Relaxed structures from a DFT study of InP (F-43m) with Be on 3.7% of the In sites (7.3×10²⁰ cm⁻³); periodic array of neutral dopants, at the undoped r2SCAN+rVV10 lattice

They can include metastable forms, forms that only their symmetry keeps from distorting, and reference structures, such as a clean host or a free molecule. Many lattices were held, and may come from another functional.

A doped cell (BeIn26P27), relaxed in r2SCAN on the undoped crystal's lattice:
{"group": "F-43m", "cell": {"a": 17.657}, "sites": [["Be", "4a", 0, 0, 0], ["In", "16e", 0.1666, 0.1666, 0.3334], ["In", "16e", 0.1672, 0.1672, 0.6672], ["In", "24f", 0, 0, 0.3329], ["In", "48h", 0.0018, 0.1635, 0.8365], ["P", "4c", 0.25, 0.25, 0.25], ["P", "16e", 0.0745, 0.0745, 0.9255], ["P", "16e", 0.0835, 0.0835, 0.5835], ["P", "24g", 0.0823, 0.25, 0.75], ["P", "48h", 0.0833, 0.0833, 0.2495]]}
